Relaxed structures: Zr2TiN3

In Zr2TiN3, one Zr atom in 8 was replaced by Hf or Ta. All runs used one cell of 24 atoms, in which the atoms and the lattice relaxed.

Hf substituting for Zr in Zr2TiN3 (P-3m1), 1 in 8, relaxed in PBEsol:
{"group": "P3m1", "cell": {"a": 6.293, "c": 7.659}, "sites": [["Hf", "1a", 0, 0, 0.1748], ["N", "1a", 0, 0, 0.6522], ["N", "1b", "1/3", "2/3", 0], ["N", "1c", "2/3", "1/3", 0.348], ["N", "3d", 0.1646, 0.3292, 0.3459], ["N", "3d", 0.3295, 0.1648, 0.002], ["N", "3d", 0.5001, 0.0001, 0.6516], ["Ti", "1b", "1/3", "2/3", 0.5002], ["Ti", "3d", 0.3346, 0.1673, 0.5004], ["Zr", "1c", "2/3", "1/3", 0.8258], ["Zr", "3d", 0.0001, 0.5, 0.1751], ["Zr", "3d", 0.1669, 0.3339, 0.8246]]}

Ta substituting for Zr in Zr2TiN3 (P-3m1), 1 in 8, relaxed in PBEsol:
{"group": "P3m1", "cell": {"a": 6.267, "c": 7.656}, "sites": [["N", "1a", 0, 0, 0.6521], ["N", "1b", "1/3", "2/3", 0.0001], ["N", "1c", "2/3", "1/3", 0.3481], ["N", "3d", 0.1628, 0.3257, 0.3448], ["N", "3d", 0.3275, 0.1638, 0.004], ["N", "3d", 0.5001, 0.0001, 0.6514], ["Ta", "1a", 0, 0, 0.1735], ["Ti", "1b", "1/3", "2/3", 0.4999], ["Ti", "3d", 0.3303, 0.1651, 0.4986], ["Zr", "1c", "2/3", "1/3", 0.8267], ["Zr", "3d", 0.0004, 0.5002, 0.1753], ["Zr", "3d", 0.1664, 0.3328, 0.8258]]}
